Relaxed structures: Sc3GaAl2N6

One point defect at a time was put into Sc3GaAl2N6: N vacancy (site 4 of 6); Sc vacancy (site 1 of 3); N interstitial. The perfect cell has 24 atoms. Its lattice was held, and the atoms relaxed.

Sc3GaAl2N6 (Pm), relaxed in r2SCAN+rVV10:
{"group": "Pm", "cell": {"a": 5.277, "b": 3.048, "c": 7.478, "beta": 90.6}, "sites": [["Al", "1a", 0.6699, 0, 0.6632], ["Al", "1b", 0.8327, 0.5, 0.3396], ["Ga", "1b", 0.5033, 0.5, 0.9939], ["N", "1a", 0.3513, 0, 0.8346], ["N", "1a", 0.67, 0, 0.1727], ["N", "1a", 0.9805, 0, 0.496], ["N", "1b", 0.1541, 0.5, 0.1722], ["N", "1b", 0.5198, 0.5, 0.5057], ["N", "1b", 0.8201, 0.5, 0.8234], ["Sc", "1a", 0.3394, 0, 0.3316], ["Sc", "1a", 0.9909, 0, 0.0016], ["Sc", "1b", 0.1681, 0.5, 0.6654]]}

A neutral N vacancy (site 4 of 6) in Sc3GaAl2N6 (Pm), 24-atom cell, relaxed in r2SCAN:
23
Lattice="-5.2869 3.0547 0.0283 5.2869 3.0547 -0.0283 0.0401 -3.0547 -7.4857" pbc="T T T"
Ga 2.655 1.527 -7.47
Ga 2.438 -1.527 -7.293
N 3.45 0.008 -6.263
N -1.837 -0.008 -6.235
N 1.002 1.527 -6.173
Sc -0.849 1.527 -4.982
Sc 4.411 1.527 -4.972
Al 1.829 0.091 -4.906
Al 1.829 2.964 -4.906
N 0.159 -0.004 -3.751
N -2.763 1.527 -3.838
N 2.587 1.527 -3.803
N 0.159 3.059 -3.751
Al -4.387 1.527 -2.554
Al 0.909 1.527 -2.503
Sc -1.76 3.055 -2.453
Sc 3.527 3.055 -2.482
N -0.732 4.582 -1.368
N -0.788 1.527 -1.3
N 1.762 3.045 -1.301
N -3.525 3.065 -1.273
Sc 0 3.112 -0.069
Sc 0 6.052 -0.069

A neutral N vacancy (site 4 of 6) in Sc3GaAl2N6 (Pm), 24-atom cell, relaxed in PBEsol:
23
Lattice="-5.2623 3.0458 0.0328 5.2623 3.0458 -0.0328 0.0463 -3.0458 -7.4652" pbc="T T T"
Ga 2.667 1.523 -7.461
Ga 2.499 -1.523 -7.326
N -1.81 -0.01 -6.213
N 3.452 0.01 -6.245
N 0.998 1.523 -6.16
Sc -0.839 1.523 -4.965
Sc 4.39 1.523 -4.954
Al 1.825 0.078 -4.907
Al 1.825 2.967 -4.907
N -2.74 1.523 -3.825
N 2.58 1.523 -3.792
N 0.147 -0.005 -3.732
N 0.147 3.051 -3.732
Al -4.365 1.523 -2.528
Al 0.9 1.523 -2.502
Sc -1.754 3.043 -2.451
Sc 3.508 3.049 -2.484
N -0.793 1.523 -1.284
N -3.521 3.044 -1.278
N 1.741 3.047 -1.311
N -0.773 4.569 -1.324
Sc 0.008 3.098 -0.056
Sc 0.008 6.04 -0.056

A neutral N vacancy (site 4 of 6) in Sc3GaAl2N6 (Pm), 24-atom cell, relaxed in r2SCAN+rVV10:
23
Lattice="-5.2773 3.0482 0.0275 5.2773 3.0482 -0.0275 0.0388 -3.0482 -7.4774" pbc="T T T"
Ga 2.654 1.524 -7.466
Ga 2.452 -1.524 -7.303
N 3.443 0.007 -6.256
N -1.834 -0.007 -6.229
N 0.999 1.524 -6.166
Sc -0.848 1.524 -4.976
Sc 4.404 1.524 -4.967
Al 1.825 0.087 -4.904
Al 1.825 2.961 -4.904
N -2.758 1.524 -3.834
N 2.58 1.524 -3.799
N 0.155 -0.004 -3.742
N 0.155 3.052 -3.742
Al -4.38 1.524 -2.546
Al 0.906 1.524 -2.502
Sc -1.757 3.048 -2.454
Sc 3.52 3.049 -2.481
N -0.742 4.572 -1.356
N -0.792 1.524 -1.294
N 1.756 3.039 -1.3
N -3.522 3.057 -1.273
Sc 0.002 3.103 -0.063
Sc 0.002 6.042 -0.063

A neutral Sc vacancy (site 1 of 3) in Sc3GaAl2N6 (Pm), 24-atom cell, spin-polarized, relaxed in r2SCAN:
23
Lattice="-5.2869 3.0547 0.0283 5.2869 3.0547 -0.0283 0.0401 -3.0547 -7.4857" pbc="T T T"
Ga 2.574 -1.53 -7.416
Ga 2.574 1.53 -7.416
N 3.461 0 -6.289
N -1.956 0 -6.174
N 1.02 -1.548 -6.118
N 1.02 1.548 -6.118
Sc -0.849 -1.505 -5.064
Sc -0.849 1.505 -5.064
Al 1.749 0 -5.003
Al 1.753 3.055 -4.893
N 2.556 1.516 -3.769
N 0.118 0 -3.738
N -2.731 1.539 -3.74
N 0.125 3.055 -3.726
Sc -1.743 0 -2.538
Al -4.393 1.521 -2.494
Al 0.894 1.534 -2.522
Sc -1.687 3.055 -2.399
N -0.753 1.452 -1.373
N -0.753 4.657 -1.373
N 1.75 3.055 -1.326
N -3.486 3.055 -1.229
Sc -5.251 3.055 -0.011

A neutral Sc vacancy (site 1 of 3) in Sc3GaAl2N6 (Pm), 24-atom cell, spin-polarized, relaxed in PBEsol (doubtful):
23
Lattice="-5.2623 3.0458 0.0328 5.2623 3.0458 -0.0328 0.0463 -3.0458 -7.4652" pbc="T T T"
Ga 2.571 -1.507 -7.423
Ga 2.571 1.506 -7.423
N 3.46 0 -6.259
N -1.915 0 -6.168
N 1.016 -1.558 -6.089
N 1.016 1.558 -6.089
Sc -0.835 -1.495 -5.052
Sc -0.835 1.495 -5.052
Al 1.741 0 -5.014
Al 1.748 3.046 -4.925
N 2.56 1.509 -3.766
N 0.12 0 -3.721
N -2.702 1.537 -3.733
N 0.121 3.046 -3.701
Sc -1.751 0 -2.521
Al 0.892 1.55 -2.481
Al 0.892 4.541 -2.481
Sc -1.685 3.046 -2.398
N -0.769 1.449 -1.361
N -0.769 4.643 -1.361
N 1.777 3.046 -1.325
N -3.491 3.046 -1.24
Sc -5.23 3.046 0.01

A neutral Sc vacancy (site 1 of 3) in Sc3GaAl2N6 (Pm), 24-atom cell, spin-polarized, relaxed in r2SCAN+rVV10:
23
Lattice="-5.2773 3.0482 0.0275 5.2773 3.0482 -0.0275 0.0388 -3.0482 -7.4774" pbc="T T T"
Ga 2.585 -1.526 -7.418
Ga 2.585 1.526 -7.418
N 3.459 0 -6.277
N -1.947 0 -6.177
N 1.023 -1.544 -6.116
N 1.023 1.544 -6.116
Sc -0.845 -1.501 -5.057
Sc -0.845 1.501 -5.057
Al 1.751 0 -5.004
Al 1.751 3.048 -4.889
N 2.552 1.514 -3.767
N 0.114 0 -3.729
N -2.725 1.534 -3.74
N 0.122 3.048 -3.718
Sc -1.745 0 -2.533
Al 0.888 1.528 -2.511
Al 0.888 4.568 -2.511
Sc -1.691 3.048 -2.404
N -0.77 1.453 -1.356
N -0.77 4.643 -1.356
N 1.741 3.048 -1.322
N -3.492 3.048 -1.242
Sc -5.237 3.048 -0.004

A neutral N interstitial in Sc3GaAl2N6 (Pm), 24-atom cell, relaxed in r2SCAN:
25
Lattice="-5.2869 3.0547 0.0283 5.2869 3.0547 -0.0283 0.0401 -3.0547 -7.4857" pbc="T T T"
Sc 0.065 0 -7.463
Sc 0.04 3.054 -7.472
Ga -2.623 1.438 -7.253
Ga 2.664 1.616 -7.281
N -1.8 0 -6.213
N 0.963 -1.538 -6.112
N 3.505 0 -6.107
N 0.963 1.538 -6.112
Al 1.785 0 -4.956
Sc 4.401 1.503 -4.965
Sc -0.885 1.551 -4.937
Al 1.684 3.054 -4.887
N 2.52 1.523 -3.778
N 0.025 3.054 -3.77
N 0.082 0 -3.681
N -2.767 1.531 -3.75
Al 0.827 1.443 -2.596
Al -4.46 1.611 -2.567
Sc 3.497 3.054 -2.493
Sc -1.805 3.054 -2.431
N 1.392 3.054 -1.781
N -0.806 1.528 -1.271
N -0.806 4.581 -1.271
N -3.563 3.054 -1.241
N 2.156 3.054 -0.702

A neutral N interstitial in Sc3GaAl2N6 (Pm), 24-atom cell, relaxed in PBEsol:
25
Lattice="-5.2623 3.0458 0.0328 5.2623 3.0458 -0.0328 0.0463 -3.0458 -7.4652" pbc="T T T"
Sc 0.074 0 -7.434
Sc 0.046 3.045 -7.443
Ga -2.587 -1.428 -7.245
Ga -2.587 1.427 -7.245
N -1.782 0 -6.182
N 0.959 -1.533 -6.098
N 3.504 0 -6.095
N 0.959 1.533 -6.098
Al 1.782 0 -4.952
Sc 4.386 1.498 -4.954
Sc -0.876 1.547 -4.921
Al 1.688 3.046 -4.881
N 2.519 1.517 -3.768
N 0.021 3.045 -3.754
N 0.072 0 -3.675
N -2.743 1.528 -3.735
Al 0.82 1.433 -2.587
Al -4.443 1.612 -2.554
Sc 3.478 3.046 -2.493
Sc -1.793 3.046 -2.428
N 1.382 3.046 -1.774
N -0.812 1.524 -1.257
N -0.812 4.567 -1.257
N -3.55 3.046 -1.24
N 2.145 3.046 -0.702

A neutral N interstitial in Sc3GaAl2N6 (Pm), 24-atom cell, relaxed in r2SCAN+rVV10:
25
Lattice="-5.2773 3.0482 0.0275 5.2773 3.0482 -0.0275 0.0388 -3.0482 -7.4774" pbc="T T T"
Sc 0.066 0 -7.452
Sc 0.038 3.048 -7.46
Ga -2.614 1.433 -7.251
Ga 2.664 1.614 -7.278
N -1.798 0 -6.203
N 0.961 -1.535 -6.105
N 3.5 0 -6.102
N 0.961 1.534 -6.105
Al 1.782 0 -4.953
Sc 4.393 1.501 -4.958
Sc -0.884 1.547 -4.931
Al 1.683 3.048 -4.884
N 2.516 1.519 -3.774
N 0.023 3.048 -3.764
N 0.079 0 -3.676
N -2.762 1.529 -3.746
Al 0.824 1.438 -2.592
Al -4.453 1.609 -2.564
Sc 3.487 3.048 -2.489
Sc -1.801 3.048 -2.431
N 1.386 3.048 -1.779
N -0.81 1.525 -1.266
N -0.81 4.571 -1.266
N -3.558 3.048 -1.241
N 2.15 3.048 -0.701
